Computed properties of V2MoSe4Te2 (P-6m2)

This crystal was derived from W2MoSe4Te2 (P-6m2) by replacing W by V.

Method
Structure relaxed by r2SCAN+rVV10 in the program VASP. Also run on that structure: the hybrid HSE06 (VASP). Relaxed separately: rev-vdW-DF2 (VASP).

Computing times, on virtual CPUs of a shared Intel Xeon server
Method | k-points | One run
r2SCAN+rVV10 (VASP) | 11×11×2 | 6.8 min on 8 CPUs
rev-vdW-DF2 (VASP) | 11×11×2 | 7.6 min on 8 CPUs
TASK (VASP) | 11×11×2 | 14 min on 4 CPUs
HSEsol (VASP) | 6×6×1 | 18 min on 16 CPUs
HSE06 (VASP) | 10×10×2 | 84 min on 16 CPUs
One run is the wall time to compute the 9-atom cell from scratch, at fixed geometry with those k-points, plus any analysis of its bands, orbitals and charges, which differs between methods. HSE06 (VASP) takes its exact exchange from every second k-point along each axis.

A machine-learned potential finds that this structure, once disturbed, distorts and gains at least 12 meV per atom. r2SCAN+rVV10 tends to overstate a metal's moments. HSE06 tends to make a metal's bands too wide and its moments too large, so a GGA is often nearer to measurement. The density of states is a broadened average over interpolated bands, and can be 20% or more from the value at the Fermi level itself. The spins were started parallel, and another order may lie lower.

Structure
The crystal is hexagonal (P-6m2). Its primitive cell in fractional coordinates:
a, b, c = 3.412, 3.412, 20.495 Å; α, β, γ = 90°, 90°, 120°
Se 0.3333 0.6667 0.2547
Se 0.3333 0.6667 0.7453
Se 0.3333 0.6667 0.4075
Se 0.3333 0.6667 0.5925
Mo 0.3333 0.6667 0
Te 0 0 0.0904
Te 0 0 0.9096
V 0 0 0.3312
V 0 0 0.6688

Properties
Property | Method and value
Formation energy (eV/atom) | r2SCAN+rVV10 gives −0.640, rev-vdW-DF2 gives −0.537
Spin moment per atom (μB) | r2SCAN+rVV10 gives 0.23, HSE06 gives 0.23, rev-vdW-DF2 gives 0.19
Volume per atom (Å³) | r2SCAN+rVV10 gives 22.95, rev-vdW-DF2 gives 22.30
Density of states at E_F (states/eV per atom) | r2SCAN+rVV10 gives 0.25, HSE06 gives 0.17, rev-vdW-DF2 gives 0.49

It has no band gap in r2SCAN+rVV10, and the states at the Fermi level are mainly V d, Mo d and Te p. It has none in HSE06 either.